Relaxed structures: Mg2SnSiN4

In Mg2SnSiN4, one Mg atom in 8 (site 1 of 2) was replaced by Cu, Ag or Sb. All runs used one cell of 32 atoms, in which the atoms and the lattice relaxed.

Cu substituting for Mg (site 1 of 2) in Mg2SnSiN4 (I-4), 1 in 8, spin-polarized, relaxed in PBEsol (VASP):
{"group": "I-4", "cell": {"a": 6.652, "c": 17.514}, "sites": [["Cu", "2a", 0, 0, 0], ["Mg", "2b", 0, 0, 0.5], ["Mg", "2c", 0, 0.5, 0.25], ["Mg", "2d", 0, 0.5, 0.75], ["Mg", "8g", 0.2474, 0.248, 0.1238], ["N", "8g", 0.0003, 0.2797, 0.9469], ["N", "8g", 0.0007, 0.7814, 0.1944], ["N", "8g", 0.0008, 0.7788, 0.6924], ["N", "8g", 0.0015, 0.2794, 0.4427], ["Si", "4e", 0, 0, 0.2514], ["Si", "4f", 0, 0.5, 0.0027], ["Sn", "8g", 0.2468, 0.2475, 0.8759]]}

Ag substituting for Mg (site 1 of 2) in Mg2SnSiN4 (I-4), 1 in 8, spin-polarized, relaxed in PBEsol (VASP):
{"group": "I-4", "cell": {"a": 6.726, "c": 17.425}, "sites": [["Ag", "2a", 0, 0, 0], ["Mg", "2b", 0, 0, 0.5], ["Mg", "2c", 0, 0.5, 0.25], ["Mg", "2d", 0, 0.5, 0.75], ["Mg", "8g", 0.2488, 0.2498, 0.125], ["N", "8g", 0.0007, 0.2939, 0.9418], ["N", "8g", 0.0011, 0.781, 0.6939], ["N", "8g", 0.0016, 0.7811, 0.194], ["N", "8g", 0.0019, 0.2803, 0.4429], ["Si", "4e", 0, 0, 0.2502], ["Si", "4f", 0, 0.5, 0.0023], ["Sn", "8g", 0.2495, 0.2496, 0.8747]]}

Sb substituting for Mg (site 1 of 2) in Mg2SnSiN4 (I-4), 1 in 8, spin-polarized, relaxed in PBEsol (VASP):
32
Lattice="4.7848 4.7982 0.0191 4.7817 -4.7951 -0.0236 0.0026 -4.8361 -8.7759" pbc="T T T"
Sb 0.166 -4.867 -8.766
Si 7.184 -2.489 -8.743
N 3.409 -6.192 -7.798
N 6.101 -3.485 -7.769
N 3.355 -1.418 -7.744
N 1.419 -3.304 -7.64
Mg 2.375 -4.817 -6.551
Mg 7.154 -4.813 -6.556
Sn 4.791 -2.401 -6.574
Sn 4.748 -7.174 -6.54
N 5.8 -5.852 -5.359
N 8.515 -3.755 -5.367
N 3.737 -3.741 -5.385
N 5.814 -1.086 -5.345
Si 4.767 -4.789 -4.404
Mg 2.382 -2.405 -4.383
Mg 7.157 -2.411 -4.388
Si 4.777 -0.029 -4.382
N 5.823 -3.752 -3.444
N 3.72 -1.044 -3.404
N 8.496 -1.042 -3.417
N 5.835 1.011 -3.426
Mg 4.757 2.346 -2.253
Mg 4.773 -2.417 -2.219
Sn 2.362 -0.005 -2.218
Sn 7.16 -0.013 -2.217
N 1.516 -1.613 -1.22
N 3.417 -3.492 -0.985
N 6.104 -1.333 -1.023
N 3.392 1.347 -0.987
Si 7.147 -2.365 -0.049
Mg 4.759 0.008 -0.007
